Trigonal CaCdPt5Zn5 from first principles

CaCdPt5Zn5 was modelled from Ca2Ni5Zn5 (P-3m1; itself made from CaCu5 by substitution) by replacing 50% of the Ca by Cd in an ordered pattern, then replacing Ni by Pt.

How was it computed?
PBEsol: plane-wave DFT, gave the structure
MACE-MPA-0: machine-learned potential, relaxed for itself

Computing times, on virtual CPUs of a shared Intel Xeon (Granite Rapids) server
Method | k-points | One run
PBEsol | 7×7×4 | 77 s on 1 CPU
r2SCAN | 7×7×4 | 2.3 min on 1 CPU
MACE-MPA-0 | n/a | under 1 s on 1 CPU
One run is the wall time to compute the 12-atom cell from scratch, at fixed geometry with those k-points, plus any analysis of its bands, orbitals and charges, which differs between methods.

A machine-learned potential finds that this structure, once disturbed, distorts and gains at least 6 meV per atom. The density of states is a broadened average over interpolated bands, and can be 20% or more from the value at the Fermi level itself.

What does the calculation predict?
Formation energy (eV/atom): PBEsol gives −0.386, MACE-MPA-0 gives −0.437
Volume per atom (Å³): PBEsol gives 17.16, MACE-MPA-0 gives 17.93
Density of states within 0.4 eV of E_F (states/eV per atom): PBEsol gives 0.42

It has no band gap in PBEsol.

What is known of its stability?
At 0 K, MACE-MPA-0 finds a vibration that is very soft or unstable.

Where are the atoms?
The crystal is trigonal (P3m1). Its primitive cell in POSCAR format:
CaCdPt5Zn5
1.0
5.2587 0 0
-2.6293 4.5541 0
0 0 8.5971
Cd Ca Pt Zn
1 1 5 5
Direct
0 0 0.709
0 0 0.3107
0.3333 0.6667 0.7645
0.6667 0.3333 0.2312
0.5 0 0.4985
0.5 0.5 0.4985
0 0.5 0.4985
0.6667 0.3333 0.7449
0.4999 0.9998 0.9978
0.4999 0.5001 0.9978
0.0002 0.5001 0.9978
0.3333 0.6667 0.2509